Relaxed structures: ScAuO2

In ScAuO2, every Sc atom was replaced by In or Lu. Each began in the structure of ScAuO2, and the atoms and the lattice relaxed within its symmetry.

ScAuO2 (P63/mmc), relaxed in HSE06 (our DFT code) (doubtful: two programs disagree under PBEsol):
{"group": "P6_3/mmc", "cell": {"a": 3.248, "c": 12.103}, "sites": [["Au", "2c", "1/3", "2/3", 0.25], ["O", "4f", "1/3", "2/3", 0.0817], ["Sc", "2a", 0, 0, 0]]}

ScAuO2 (P63/mmc), relaxed in LDA (VASP):
{"group": "P6_3/mmc", "cell": {"a": 3.182, "c": 12.039}, "sites": [["Au", "2c", "1/3", "2/3", 0.25], ["O", "4f", "1/3", "2/3", 0.0827], ["Sc", "2a", 0, 0, 0]]}

ScAuO2 (P63/mmc), relaxed in N12 (VASP):
{"group": "P6_3/mmc", "cell": {"a": 3.213, "c": 12.104}, "sites": [["Au", "2c", "1/3", "2/3", 0.25], ["O", "4f", "1/3", "2/3", 0.0818], ["Sc", "2a", 0, 0, 0]]}

ScAuO2 (P63/mmc), relaxed in r2SCAN+rVV10 (our DFT code):
{"group": "P6_3/mmc", "cell": {"a": 3.22, "c": 12.157}, "sites": [["Au", "2c", "1/3", "2/3", 0.25], ["O", "4f", "1/3", "2/3", 0.0822], ["Sc", "2a", 0, 0, 0]]}

ScAuO2 (P63/mmc), relaxed in PBE0+SOC (our DFT code):
{"group": "P6_3/mmc", "cell": {"a": 3.247, "c": 12.089}, "sites": [["Au", "2c", "1/3", "2/3", 0.25], ["O", "4f", "1/3", "2/3", 0.0817], ["Sc", "2a", 0, 0, 0]]}

InAuO2 (P63/mmc), relaxed in LDA (VASP):
{"group": "P6_3/mmc", "cell": {"a": 3.274, "c": 12.266}, "sites": [["Au", "2c", "1/3", "2/3", 0.25], ["In", "2a", 0, 0, 0], ["O", "4f", "1/3", "2/3", 0.0853]]}

InAuO2 (P63/mmc), relaxed in N12 (VASP):
{"group": "P6_3/mmc", "cell": {"a": 3.312, "c": 12.312}, "sites": [["Au", "2c", "1/3", "2/3", 0.25], ["In", "2a", 0, 0, 0], ["O", "4f", "1/3", "2/3", 0.084]]}

InAuO2 (P63/mmc), relaxed in r2SCAN+rVV10 (our DFT code):
{"group": "P6_3/mmc", "cell": {"a": 3.3, "c": 12.356}, "sites": [["Au", "2c", "1/3", "2/3", 0.25], ["In", "2a", 0, 0, 0], ["O", "4f", "1/3", "2/3", 0.0845]]}

LuAuO2 (P63/mmc), relaxed in LDA (VASP):
{"group": "P6_3/mmc", "cell": {"a": 3.395, "c": 12.009}, "sites": [["Au", "2c", "1/3", "2/3", 0.25], ["Lu", "2a", 0, 0, 0], ["O", "4f", "1/3", "2/3", 0.0834]]}

LuAuO2 (P63/mmc), relaxed in N12 (VASP):
{"group": "P6_3/mmc", "cell": {"a": 3.448, "c": 12.066}, "sites": [["Au", "2c", "1/3", "2/3", 0.25], ["Lu", "2a", 0, 0, 0], ["O", "4f", "1/3", "2/3", 0.0826]]}

LuAuO2 (P63/mmc), relaxed in r2SCAN+rVV10 (our DFT code):
{"group": "P6_3/mmc", "cell": {"a": 3.427, "c": 12.132}, "sites": [["Au", "2c", "1/3", "2/3", 0.25], ["Lu", "2a", 0, 0, 0], ["O", "4f", "1/3", "2/3", 0.0831]]}

LuAuO2 (P63/mmc), relaxed in PBE0+SOC (our DFT code):
{"group": "P6_3/mmc", "cell": {"a": 3.471, "c": 12.077}, "sites": [["Au", "2c", "1/3", "2/3", 0.25], ["Lu", "2a", 0, 0, 0], ["O", "4f", "1/3", "2/3", 0.0829]]}

LuAuO2 (P63/mmc), held on the lattice of ScAuO2, relaxed in HSE06 (our DFT code) (doubtful: two programs disagree under PBEsol):
{"group": "P6_3/mmc", "cell": {"a": 3.248, "c": 12.103}, "sites": [["Au", "2c", "1/3", "2/3", 0.25], ["Lu", "2a", 0, 0, 0], ["O", "4f", "1/3", "2/3", 0.0865]]}

LuAuO2 (P63/mmc), held on the lattice of ScAuO2, relaxed in PBEsol (our DFT code) (doubtful: two programs disagree under PBEsol):
{"group": "P6_3/mmc", "cell": {"a": 3.217, "c": 12.088}, "sites": [["Au", "2c", "1/3", "2/3", 0.25], ["Lu", "2a", 0, 0, 0], ["O", "4f", "1/3", "2/3", 0.0868]]}

LuAuO2 (P63/mmc), held on the lattice of ScAuO2, relaxed in r2SCAN (our DFT code) (doubtful: two programs disagree under PBEsol):
{"group": "P6_3/mmc", "cell": {"a": 3.237, "c": 12.167}, "sites": [["Au", "2c", "1/3", "2/3", 0.25], ["Lu", "2a", 0, 0, 0], ["O", "4f", "1/3", "2/3", 0.0865]]}

LuAuO2 (P63/mmc), held on the lattice of ScAuO2, relaxed in LDA (VASP):
{"group": "P6_3/mmc", "cell": {"a": 3.183, "c": 12.038}, "sites": [["Au", "2c", "1/3", "2/3", 0.25], ["Lu", "2a", 0, 0, 0], ["O", "4f", "1/3", "2/3", 0.0873]]}

LuAuO2 (P63/mmc), held on the lattice of ScAuO2, relaxed in N12 (VASP):
{"group": "P6_3/mmc", "cell": {"a": 3.213, "c": 12.104}, "sites": [["Au", "2c", "1/3", "2/3", 0.25], ["Lu", "2a", 0, 0, 0], ["O", "4f", "1/3", "2/3", 0.087]]}

LuAuO2 (P63/mmc), held on the lattice of ScAuO2, relaxed in r2SCAN+rVV10 (our DFT code):
{"group": "P6_3/mmc", "cell": {"a": 3.22, "c": 12.157}, "sites": [["Au", "2c", "1/3", "2/3", 0.25], ["Lu", "2a", 0, 0, 0], ["O", "4f", "1/3", "2/3", 0.0868]]}
